Hexagonal PtCu4Al from first principles

This crystal was built from PtCu4Zn (P6/mmm) by replacing Zn by Al.

Method
Structure relaxed by r2SCAN in our DFT code. Relaxed separately: PBEsol (our DFT code).

Computing times, on virtual CPUs of a shared AMD EPYC server
Method | k-points | One run
r2SCAN (our DFT code) | 11×11×8 | 38 s on 1 CPU
PBEsol (our DFT code) | 11×11×8 | 32 s on 1 CPU
r2SCAN+SOC (our DFT code) | 11×11×8 | 1.7 min on 1 CPU
MS0 (VASP) | 11×11×8 | not given
HSE06 (our DFT code) | 9×9×7 | 31 s on 6 CPUs
HSEsol+SOC (our DFT code) | 9×9×7 | 91 s on 16 CPUs
One run is the wall time to compute the 6-atom cell from scratch, at fixed geometry with those k-points, plus any analysis of its bands, orbitals and charges, which differs between methods.

The plasma energy is the unscreened one, from the bands' slopes on the Fermi surface, which was sampled on a fine grid of its own, and not on the k-mesh. It is not the plasmon's energy, which is shifted by transitions between bands. Among metals that have been measured, Drude fits to optical data mostly come within 10% of such values for simple and noble metals. They are up to about 40% lower for transition metals and their compounds, and lower still for strongly correlated ones. The mean over directions is a root mean square. Spin-orbit coupling can matter with Pt: in tests on metals with 5d elements, it lowered the plasma energy by 5% typically and 17% at most. The product ρλ of resistivity and mean free path follows from the Fermi surface alone, which was sampled on a fine grid of its own, and not on the k-mesh. It assumes one mean free path λ for all electrons, and gives neither ρ nor λ by itself. The smaller it is, the less resistivity a thin film's or wire's surfaces add. As a guide to real films it is rough: among metals that have been measured, fits to resistivity against thickness match it for some, and are larger for most, at times tenfold. The mean over directions is a harmonic one. Spin-orbit coupling can matter with Pt: in tests on W and Pt, it raised ρλ by 10 to 25%.

Structure
Hexagonal, P6/mmm (No. 191), with a = 4.159 Å, c = 5.039 Å
Cu 4h (1/3, 2/3, 0.251)
Al 1b (0, 0, 1/2)
Pt 1a (0, 0, 0)

Properties
Method | Formation energy (eV/atom) | Volume per atom (Å³) | Drude plasma energy (mean over directions), in eV | Resistivity times mean free path, ρλ (mean over directions), in 10⁻¹⁶ Ω m²
r2SCAN | −0.273 | 12.58 | 7.21 | 8.28
PBEsol | −0.254 | 12.44 | 7.04 | 8.19

It has no band gap in r2SCAN. It has none in HSE06 or HSEsol+SOC either.

Stability
At 0 K, PBEsol finds an imaginary vibration in a supercell of 192 atoms, which may only come from too few k-points.